Relaxed structures: Cu2O

Films of Cu2O with (111) faces were cut to different thicknesses. Each has the bulk's composition, and bare surfaces. The in-plane lattice was held at the bulk's, and all atoms relaxed.

The (111) surface of Cu2O (Pn-3m), 7.3 Å film, relaxed in PBEsol:
18
Lattice="5.9718 0 0 -2.9859 5.1718 0 0 0 19.0944" pbc="T T F"
O 2.986 1.724 6.48
Cu 0 0 7.098
Cu 2.986 0.064 7.199
Cu 1.548 2.554 7.199
Cu 4.424 2.554 7.199
O 0 3.448 7.688
O 0 0 8.957
Cu 1.493 0.862 9.547
Cu 4.479 0.862 9.547
Cu 0 3.448 9.547
Cu 2.986 3.448 9.547
O 2.986 1.724 10.137
O 0 3.448 11.406
Cu 0 1.66 11.895
Cu -1.548 4.342 11.895
Cu 1.548 4.342 11.895
Cu 2.986 1.724 11.996
O 0 0 12.614

The (111) surface of Cu2O (Pn-3m), 9.8 Å film, relaxed in PBEsol:
24
Lattice="5.9718 0 0 -2.9859 5.1718 0 0 0 21.5322" pbc="T T F"
O 2.986 1.724 6.456
Cu 0 0 7.158
Cu 2.986 0.07 7.172
Cu 1.554 2.551 7.172
Cu 4.418 2.551 7.172
O 0 3.448 7.604
O 0 0 9.02
Cu 0 3.448 9.445
Cu 1.497 0.864 9.619
Cu 4.475 0.864 9.619
Cu 2.986 3.443 9.619
O 2.986 1.724 10.25
O 0 3.448 11.282
Cu 0 1.728 11.913
Cu -1.489 4.308 11.913
Cu 1.489 4.308 11.913
Cu 2.986 1.724 12.087
O 0 0 12.512
O 2.986 1.724 13.929
Cu 0 0 14.374
Cu -1.432 2.621 14.36
Cu 1.432 2.621 14.36
Cu 0 5.101 14.36
O 0 3.448 15.076

The (111) surface of Cu2O (Pn-3m), 12.2 Å film, relaxed in PBEsol:
30
Lattice="5.9718 0 0 -2.9859 5.1718 0 0 0 23.97" pbc="T T F"
O 2.986 1.724 6.467
Cu 0 0 7.138
Cu 2.986 0.066 7.179
Cu 1.55 2.553 7.179
Cu 4.422 2.553 7.179
O 0 3.448 7.64
O 0 0 9.002
Cu 0 3.448 9.489
Cu 1.488 0.859 9.597
Cu 4.484 0.859 9.597
Cu 2.986 3.454 9.597
O 2.986 1.724 10.168
O 0 3.448 11.331
Cu 0 1.724 11.985
Cu 2.986 1.724 11.985
Cu -1.493 4.31 11.985
Cu 1.493 4.31 11.985
O 0 0 12.639
O 2.986 1.724 13.802
Cu -1.488 2.589 14.373
Cu 1.488 2.589 14.373
Cu 0 5.166 14.373
Cu 0 0 14.481
O 0 3.448 14.968
O 0 0 16.33
Cu 1.55 0.895 16.791
Cu 4.422 0.895 16.791
Cu 0 3.448 16.832
Cu 2.986 3.382 16.791
O 2.986 1.724 17.503
